Computed properties of Cr2Bi (I4/mmm)

This crystal was built from Cr2Tl (I4/mmm; itself made from Cr2Al by substitution) by replacing Tl by Bi.

How was it computed?
The DFT code relaxed the cell in PBEsol, with the DFT code's soft PAW datasets, plane waves to 420 eV, Gaussian smearing of 0.1 eV. A copy was also relaxed with r2SCAN.

Computing times, on virtual CPUs of a shared Intel Xeon (Granite Rapids) server
Method | k-points | One run
PBEsol | 12×12×12 | 31 s on 1 CPU
r2SCAN | 12×12×12 | 57 s on 1 CPU
One run is the wall time to compute the 3-atom cell from scratch, at fixed geometry with those k-points, plus any analysis of its bands, orbitals and charges, which differs between methods.

The density of states is a broadened average over interpolated bands, and can be 20% or more from the value at the Fermi level itself. The properties listed below are for a state without spin. A further run found that under PBEsol a magnetic state lies lower, so the missing moment comes from the set-up and isn't that functional's prediction. The Fermi velocity is from interpolated bands, which at times puts it 10 to 20% too low.

Where are the atoms?
data_Cr2Bi
_symmetry_space_group_name_H-M 'I4/mmm'
_symmetry_Int_Tables_number 139
_cell_length_a 3.021
_cell_length_b 3.021
_cell_length_c 10.882
_cell_angle_alpha 90
_cell_angle_beta 90
_cell_angle_gamma 90
loop_
_atom_site_label
_atom_site_fract_x
_atom_site_fract_y
_atom_site_fract_z
Cr1 0 0 0.2984
Bi1 0 0 0

What does the calculation predict?
Property | Method and value
Formation energy (eV/atom) | PBEsol gives 0.741, r2SCAN gives 1.028
Volume per atom (Å³) | PBEsol gives 16.55, r2SCAN gives 17.04
Density of states at E_F (states/eV per atom) | PBEsol gives 1.15, r2SCAN gives 1.09
Highest phonon at Γ (cm⁻¹) | PBEsol gives 300
Mean Fermi velocity (10⁵ m/s) | PBEsol gives 3.1, r2SCAN gives 3.4

It has no band gap in PBEsol, and the states at the Fermi level are mainly Cr d. The machine-learned potential SevenNet-l3i5 has no result, as it relaxes the crystal to another structure.

What is known of its stability?
At 0 K, PBEsol finds it unstable, with imaginary vibration at the zone centre (down to 103i cm⁻¹). In PBEsol it is unstable against its elements, as long as it has no moment.